Sr2SbTaO6 (P4/mmm)

This crystal was modelled from Sr2BiTaO6 (P4/mmm; itself made from SrTiO3 by substitution) by replacing Bi by Sb.

PBE: plane-wave DFT (VASP), gave the structure
SevenNet-0: machine-learned potential, relaxed for itself

Computing times, on virtual CPUs of a shared server
Method | k-points | One run
PBE (VASP) | 7×7×4 | 2.1 min on 1 CPU
SevenNet-0 | n/a | under 1 s on 1 CPU
One run is the wall time to compute the 10-atom cell from scratch, at fixed geometry with those k-points, plus any analysis of its bands, orbitals and charges, which differs between methods.

A machine-learned potential finds that this structure, once disturbed, distorts and gains at least 108 meV per atom. The density of states is a broadened average over interpolated bands, and can be 20% or more from the value at the Fermi level itself.

The crystal is tetragonal (P4/mmm). Its primitive cell in extended XYZ format, in Å:
10
Lattice="4.1859 0 0 0 4.1859 0 0 0 8.4527" pbc="T T T"
O 0 2.093 0
O 2.093 0 0
O 2.093 2.093 6.178
O 0 2.093 4.226
O 2.093 0 4.226
O 2.093 2.093 2.275
Sr 0 0 6.391
Sr 0 0 2.062
Ta 2.093 2.093 4.226
Sb 2.093 2.093 0

Formation energy (eV/atom): PBE gives −2.409, SevenNet-0 gives −2.453
Volume per atom (Å³): PBE gives 14.81, SevenNet-0 gives 14.65
Density of states at E_F (states/eV per atom): PBE gives 0.12

It has no band gap in PBE, and the states at the Fermi level are mainly O p and Sb s.

At 0 K, SevenNet-0 finds it unstable, with imaginary vibration at the zone centre (down to 131i cm⁻¹).